Relaxed structures: YSc3InN5

In YSc3InN5, every Sc atom was replaced by Al or Ga. Each began in the structure of YSc3InN5, and the atoms and the lattice relaxed within its symmetry.

YSc3InN5 (Imm2), relaxed in SCAN (VASP):
{"group": "Imm2", "cell": {"a": 3.264, "b": 4.622, "c": 16.309}, "sites": [["In", "2a", 0, 0, 0.4029], ["N", "2b", 0, 0.5, 0.0042], ["N", "2b", 0, 0.5, 0.1943], ["N", "2b", 0, 0.5, 0.4074], ["N", "2b", 0, 0.5, 0.5993], ["N", "2b", 0, 0.5, 0.7931], ["Sc", "2a", 0, 0, 0.0032], ["Sc", "2a", 0, 0, 0.1961], ["Sc", "2a", 0, 0, 0.599], ["Y", "2a", 0, 0, 0.8007]]}

YSc3InN5 (Imm2), relaxed in PBE (CP2K):
{"group": "Imm2", "cell": {"a": 3.284, "b": 4.647, "c": 16.413}, "sites": [["In", "2a", 0, 0, 0.403], ["N", "2b", 0, 0.5, 0.0056], ["N", "2b", 0, 0.5, 0.1944], ["N", "2b", 0, 0.5, 0.4074], ["N", "2b", 0, 0.5, 0.5989], ["N", "2b", 0, 0.5, 0.7913], ["Sc", "2a", 0, 0, 0.0037], ["Sc", "2a", 0, 0, 0.196], ["Sc", "2a", 0, 0, 0.5993], ["Y", "2a", 0, 0, 0.8003]]}

YAl3InN5 (Imm2), unstable to distortion according to a learned potential, relaxed in PBEsol (VASP):
{"group": "Imm2", "cell": {"a": 3.02, "b": 4.472, "c": 15.436}, "sites": [["Al", "2a", 0, 0, 0.0091], ["Al", "2a", 0, 0, 0.1905], ["Al", "2a", 0, 0, 0.6], ["In", "2a", 0, 0, 0.4048], ["N", "2b", 0, 0.5, 0.0121], ["N", "2b", 0, 0.5, 0.1859], ["N", "2b", 0, 0.5, 0.4181], ["N", "2b", 0, 0.5, 0.6004], ["N", "2b", 0, 0.5, 0.7821], ["Y", "2a", 0, 0, 0.797]]}

YAl3InN5 (Imm2), unstable to distortion according to a learned potential, relaxed in SCAN (VASP):
{"group": "Imm2", "cell": {"a": 3.013, "b": 4.481, "c": 15.449}, "sites": [["Al", "2a", 0, 0, 0.0094], ["Al", "2a", 0, 0, 0.19], ["Al", "2a", 0, 0, 0.5998], ["In", "2a", 0, 0, 0.4054], ["N", "2b", 0, 0.5, 0.0124], ["N", "2b", 0, 0.5, 0.1851], ["N", "2b", 0, 0.5, 0.4188], ["N", "2b", 0, 0.5, 0.6004], ["N", "2b", 0, 0.5, 0.782], ["Y", "2a", 0, 0, 0.7967]]}

YAl3InN5 (Imm2), unstable to distortion according to a learned potential, relaxed in PBE (CP2K):
{"group": "Imm2", "cell": {"a": 3.044, "b": 4.526, "c": 15.595}, "sites": [["Al", "2a", 0, 0, 0.0093], ["Al", "2a", 0, 0, 0.1902], ["Al", "2a", 0, 0, 0.6002], ["In", "2a", 0, 0, 0.4052], ["N", "2b", 0, 0.5, 0.0131], ["N", "2b", 0, 0.5, 0.1856], ["N", "2b", 0, 0.5, 0.4185], ["N", "2b", 0, 0.5, 0.6003], ["N", "2b", 0, 0.5, 0.7812], ["Y", "2a", 0, 0, 0.7963]]}

YGa3InN5 (Imm2), unstable to distortion according to a learned potential, relaxed in PBEsol (VASP):
{"group": "Imm2", "cell": {"a": 3.109, "b": 4.585, "c": 15.57}, "sites": [["Ga", "2a", 0, 0, 0.0055], ["Ga", "2a", 0, 0, 0.1931], ["Ga", "2a", 0, 0, 0.6002], ["In", "2a", 0, 0, 0.4042], ["N", "2b", 0, 0.5, 0.0084], ["N", "2b", 0, 0.5, 0.1883], ["N", "2b", 0, 0.5, 0.4134], ["N", "2b", 0, 0.5, 0.6014], ["N", "2b", 0, 0.5, 0.7892], ["Y", "2a", 0, 0, 0.7962]]}

YGa3InN5 (Imm2), unstable to distortion according to a learned potential, relaxed in SCAN (VASP):
{"group": "Imm2", "cell": {"a": 3.108, "b": 4.59, "c": 15.61}, "sites": [["Ga", "2a", 0, 0, 0.006], ["Ga", "2a", 0, 0, 0.1925], ["Ga", "2a", 0, 0, 0.5997], ["In", "2a", 0, 0, 0.4047], ["N", "2b", 0, 0.5, 0.0085], ["N", "2b", 0, 0.5, 0.1878], ["N", "2b", 0, 0.5, 0.4142], ["N", "2b", 0, 0.5, 0.6012], ["N", "2b", 0, 0.5, 0.7893], ["Y", "2a", 0, 0, 0.7962]]}

YGa3InN5 (Imm2), unstable to distortion according to a learned potential, relaxed in PBE (CP2K):
{"group": "Imm2", "cell": {"a": 3.157, "b": 4.655, "c": 15.799}, "sites": [["Ga", "2a", 0, 0, 0.0051], ["Ga", "2a", 0, 0, 0.1929], ["Ga", "2a", 0, 0, 0.6006], ["In", "2a", 0, 0, 0.4044], ["N", "2b", 0, 0.5, 0.0087], ["N", "2b", 0, 0.5, 0.1889], ["N", "2b", 0, 0.5, 0.4128], ["N", "2b", 0, 0.5, 0.6013], ["N", "2b", 0, 0.5, 0.7893], ["Y", "2a", 0, 0, 0.7959]]}

YAl3InN5 (Imm2), held on the lattice of YSc3InN5, relaxed in r2SCAN (VASP):
{"group": "Imm2", "cell": {"a": 3.269, "b": 4.632, "c": 16.338}, "sites": [["Al", "2a", 0, 0, 0.0115], ["Al", "2a", 0, 0, 0.1933], ["Al", "2a", 0, 0, 0.6031], ["In", "2a", 0, 0, 0.4134], ["N", "2b", 0, 0.5, 0.0122], ["N", "2b", 0, 0.5, 0.1847], ["N", "2b", 0, 0.5, 0.4154], ["N", "2b", 0, 0.5, 0.5963], ["N", "2b", 0, 0.5, 0.7746], ["Y", "2a", 0, 0, 0.7955]]}

YAl3InN5 (Imm2), held on the lattice of YSc3InN5, relaxed in PBEsol (VASP):
{"group": "Imm2", "cell": {"a": 3.248, "b": 4.596, "c": 16.225}, "sites": [["Al", "2a", 0, 0, 0.0102], ["Al", "2a", 0, 0, 0.1926], ["Al", "2a", 0, 0, 0.6025], ["In", "2a", 0, 0, 0.4109], ["N", "2b", 0, 0.5, 0.0121], ["N", "2b", 0, 0.5, 0.1858], ["N", "2b", 0, 0.5, 0.4158], ["N", "2b", 0, 0.5, 0.5977], ["N", "2b", 0, 0.5, 0.7766], ["Y", "2a", 0, 0, 0.7957]]}

YAl3InN5 (Imm2), held on the lattice of YSc3InN5, relaxed in SCAN (VASP):
{"group": "Imm2", "cell": {"a": 3.264, "b": 4.622, "c": 16.309}, "sites": [["Al", "2a", 0, 0, 0.0114], ["Al", "2a", 0, 0, 0.1931], ["Al", "2a", 0, 0, 0.6031], ["In", "2a", 0, 0, 0.4131], ["N", "2b", 0, 0.5, 0.0121], ["N", "2b", 0, 0.5, 0.1847], ["N", "2b", 0, 0.5, 0.4156], ["N", "2b", 0, 0.5, 0.5965], ["N", "2b", 0, 0.5, 0.7746], ["Y", "2a", 0, 0, 0.7958]]}

YAl3InN5 (Imm2), held on the lattice of YSc3InN5, relaxed in PBE (CP2K):
{"group": "Imm2", "cell": {"a": 3.284, "b": 4.647, "c": 16.413}, "sites": [["Al", "2a", 0, 0, 0.0109], ["Al", "2a", 0, 0, 0.193], ["Al", "2a", 0, 0, 0.6029], ["In", "2a", 0, 0, 0.412], ["N", "2b", 0, 0.5, 0.0131], ["N", "2b", 0, 0.5, 0.1856], ["N", "2b", 0, 0.5, 0.4157], ["N", "2b", 0, 0.5, 0.597], ["N", "2b", 0, 0.5, 0.7748], ["Y", "2a", 0, 0, 0.795]]}
